Relaxed structures: InGaTe2

The amount of Pb in InGaTe2 was varied, by putting it in place of one Ga atom in cells of 32 and 16 atoms. In each cell the atoms and the lattice relaxed.

Pb substituting for Ga in InGaTe2 (P-6m2), 12.5% Pb, spin-polarized, relaxed in PBE+D3(BJ) (GPAW):
{"group": "P3m1", "cell": {"a": 8.467, "c": 16.935}, "sites": [["Ga", "1a", 0, 0, 0.597], ["Ga", "3d", 0.5004, 0.0008, 0.5714], ["Ga", "3d", 0.5019, 0.0038, 0.4256], ["In", "1c", "2/3", "1/3", 0.0815], ["In", "1c", "2/3", "1/3", 0.9172], ["In", "3d", 0.1661, 0.3322, 0.0813], ["In", "3d", 0.1667, 0.3334, 0.9175], ["Pb", "1a", 0, 0, 0.4319], ["Te", "1a", 0, 0, 0.1672], ["Te", "1a", 0, 0, 0.8325], ["Te", "1b", "1/3", "2/3", 0.357], ["Te", "1b", "1/3", "2/3", 0.6417], ["Te", "3d", 0.0007, 0.5003, 0.8325], ["Te", "3d", 0.001, 0.5005, 0.1659], ["Te", "3d", 0.3496, 0.1748, 0.6497], ["Te", "3d", 0.3553, 0.1776, 0.3473]]}

Pb substituting for Ga in InGaTe2 (P-6m2), 25% Pb, relaxed in PBE+D3(BJ) (GPAW):
16
Lattice="4.2198 0.0258 -0.0605 -2.0875 3.6154 0.1262 -0.4901 0.8969 34.0065" pbc="T T T"
In -1.797 3.134 1.453
Te 2.414 0.695 2.771
Te 0.322 1.794 5.728
Pb 2.501 0.579 7.444
Ga 1.473 2.314 9.901
Te -0.633 3.464 11.279
Te 1.566 2.224 14.229
In -0.517 0.971 15.675
In -0.47 0.896 18.446
Te 1.656 2.073 19.899
Te -0.417 3.148 23.127
Ga 1.712 1.924 24.281
Ga 1.748 1.856 26.737
Te -0.345 3.015 28.015
Te 1.836 1.737 31.111
In -2.336 4.097 32.687
